PdCuAgAu5 (C2/c)

PdCuAgAu5 was modelled from PdNiAu6 (I4/mmm) by replacing Ni by Cu, then replacing 16.7% of the Au by Ag in an ordered pattern.

We optimised the atoms and lattice with plane-wave r2SCAN in VASP, keeping the symmetry. For comparison we relaxed it with PBEsol (Quantum ESPRESSO) and the machine-learned potential PET-OMAD-S.

Computing times, on virtual CPUs of a shared Intel Xeon server
Method | k-points | One run
r2SCAN (VASP) | 5×5×5 | not given
PBEsol (Quantum ESPRESSO) | 5×5×5 | 5.3 min on 16 CPUs
PET-OMAD-S | n/a | under 1 s on 1 CPU
One run is the wall time to compute the 16-atom cell from scratch, at fixed geometry with those k-points, plus any analysis of its bands, orbitals and charges, which differs between methods.

In a related crystal, the density of states within 0.4 eV of E_F still moved on a denser k-mesh. The density of states is a broadened average over interpolated bands, and can be 20% or more from the value at the Fermi level itself.

The crystal is monoclinic, C2/c (No. 15), with a = 5.672 Å, b = 16.457 Å, c = 5.656 Å, β = 91.4°. Its sites are Cu 4d (1/4, 3/4, 0); Pd 4c (1/4, 1/4, 0); Au 8f (0.250, 0.0011, 0.001), 4e (0, 0.6324, 1/4), 4e (0, 0.3659, 1/4), 4e (0, 0.1332, 1/4); Ag 4e (0, 0.1294, 3/4).

At 0 K, PET-OMAD-S finds no imaginary vibration in a supercell of 64 atoms. Its r2SCAN energy of mixing from PdCuAu6 and PdCuAg6 in the I4/mmm structure is −17 meV/atom.

Property | r2SCAN | PBEsol | PET-OMAD-S
Formation energy (eV/atom) | −0.062 | −0.050 | −0.050
Volume per atom (Å³) | 16.49 | 15.95 | 15.92
Bulk modulus (GPa) | n/a | n/a | 160
Density of states within 0.4 eV of E_F (states/eV per atom) | 0.32 | 0.34 | n/a

It has no band gap in r2SCAN.